Relaxed structures: LiBiPb2O6

Biaxial strain was applied to LiBiPb2O6 in the (0001) plane. Positive strain is tensile. Indices refer to the conventional cell of the ordered crystal (R3). The atoms and the rest of the lattice relaxed, so that the only stress is the imposed one.

LiBiPb2O6 (R3), -0.5% biaxial strain in the (0001) plane, relaxed in PBEsol (VASP):
{"group": "R3", "cell": {"a": 5.732, "c": 14.643}, "sites": [["Bi", "3a", 0, 0, 0.7903], ["Li", "3a", 0, 0, 0.3074], ["O", "9b", 0.0584, 0.3723, 0.5723], ["O", "9b", 0.0735, 0.7051, 0.0746], ["Pb", "3a", 0, 0, 0.0125], ["Pb", "3a", 0, 0, 0.5148]]}

LiBiPb2O6 (R3), -1% biaxial strain in the (0001) plane, relaxed in PBEsol (VASP):
{"group": "R3", "cell": {"a": 5.703, "c": 14.71}, "sites": [["Bi", "3a", 0, 0, 0.7906], ["Li", "3a", 0, 0, 0.3071], ["O", "9b", 0.0556, 0.3719, 0.5725], ["O", "9b", 0.0734, 0.7049, 0.0746], ["Pb", "3a", 0, 0, 0.0119], ["Pb", "3a", 0, 0, 0.5148]]}

LiBiPb2O6 (R3), -1.5% biaxial strain in the (0001) plane, relaxed in PBEsol (VASP):
{"group": "R3", "cell": {"a": 5.674, "c": 14.779}, "sites": [["Bi", "3a", 0, 0, 0.7907], ["Li", "3a", 0, 0, 0.3069], ["O", "9b", 0.0529, 0.3715, 0.5727], ["O", "9b", 0.0734, 0.7048, 0.0746], ["Pb", "3a", 0, 0, 0.0112], ["Pb", "3a", 0, 0, 0.5148]]}

LiBiPb2O6 (R3), -1.5% biaxial strain in the (0001) plane, other dimensions held, relaxed in PBEsol (VASP):
{"group": "R3", "cell": {"a": 5.674, "c": 14.579}, "sites": [["Bi", "3a", 0, 0, 0.7894], ["Li", "3a", 0, 0, 0.3057], ["O", "9b", 0.0517, 0.3721, 0.5729], ["O", "9b", 0.0741, 0.7046, 0.0747], ["Pb", "3a", 0, 0, 0.0121], ["Pb", "3a", 0, 0, 0.5158]]}
